Relaxed structures: MgIn2O4

In MgIn2O4, a fraction x of the Mg atoms was replaced by Cd. Every composition used one cell of 14 atoms with 2 of these sites, and the atoms and the lattice relaxed.

MgIn2O4 (Fd-3m), relaxed in PBE (VASP):
{"group": "Fd-3m", "origin": 2, "cell": {"a": 9.051}, "sites": [["In", "16c", 0, 0, 0], ["Mg", "8b", 0.125, 0.125, 0.625], ["O", "32e", 0.0057, 0.0057, 0.2443]]}

MgIn2O4 (Fd-3m), relaxed in PBEsol (SIESTA):
{"group": "Fd-3m", "origin": 2, "cell": {"a": 9.021}, "sites": [["In", "16c", 0, 0, 0], ["Mg", "8b", 0.125, 0.125, 0.625], ["O", "32e", 0.0063, 0.0063, 0.2437]]}

MgCdIn4O8 (F-43m), relaxed in PBEsol (SIESTA):
{"group": "F-43m", "cell": {"a": 9.14}, "sites": [["Cd", "4d", 0.25, 0.25, 0.75], ["In", "16e", 0.1257, 0.1257, 0.3743], ["Mg", "4a", 0, 0, 0], ["O", "16e", 0.1127, 0.1127, 0.6127], ["O", "16e", 0.1319, 0.1319, 0.1319]]}

CdIn2O4 (Fd-3m), relaxed in PBEsol (SIESTA):
{"group": "Fd-3m", "origin": 2, "cell": {"a": 9.242}, "sites": [["Cd", "8b", 0.125, 0.125, 0.625], ["In", "16c", 0, 0, 0], ["O", "32e", 0.0125, 0.0125, 0.2375]]}
